Relaxed structures: PVO4

In PVO4, the spins of the V atoms were started parallel, alternating in sign from one plane of V to the next, or absent. The atoms, the lattice and the sizes of the moments relaxed in each state.

PVO4 (Cmcm), spins ferromagnetic, relaxed in PBEsol (VASP):
{"group": "Cmcm", "cell": {"a": 5.207, "b": 7.813, "c": 6.277}, "sites": [["O", "8f", 0, 0.2569, 0.5465], ["O", "8g", 0.2466, 0.0337, 0.75], ["P", "4c", 0, 0.1504, 0.75], ["V", "4b", 0, 0.5, 0]]}

PVO4 (Cmcm), spins alternating (001) planes, relaxed in PBEsol (VASP):
{"group": "Cmcm", "cell": {"a": 5.295, "b": 7.84, "c": 6.082}, "sites": [["O", "8f", 0, 0.2576, 0.5406], ["O", "8g", 0.2411, 0.0332, 0.75], ["P", "4c", 0, 0.15, 0.75], ["V", "4b", 0, 0.5, 0]]}

PVO4 (Cmcm), no spin, relaxed in PBEsol (VASP):
{"group": "Cmcm", "cell": {"a": 5.463, "b": 7.88, "c": 5.54}, "sites": [["O", "8f", 0, 0.2579, 0.5235], ["O", "8g", 0.2302, 0.0276, 0.75], ["P", "4c", 0, 0.1473, 0.75], ["V", "4b", 0, 0.5, 0]]}
